Relaxed structures: CrAs

Films of CrAs with (010) faces were cut to different thicknesses. Each has the bulk's composition, and bare surfaces. The in-plane lattice was held at the bulk's, and all atoms relaxed.

The (010) surface of CrAs (Pnma), 3.6 Å film, spin-polarized, relaxed in PBE (GPAW):
8
Lattice="6.276 0 0 0 5.6688 0 0 0 14.7897" pbc="T T F"
As 3.138 1.417 6.158
As 0 4.252 6.158
Cr 1.569 0 7.395
Cr 4.707 0 7.395
Cr 1.569 2.834 7.395
Cr 4.707 2.834 7.395
As 0 1.417 8.631
As 3.138 4.252 8.631
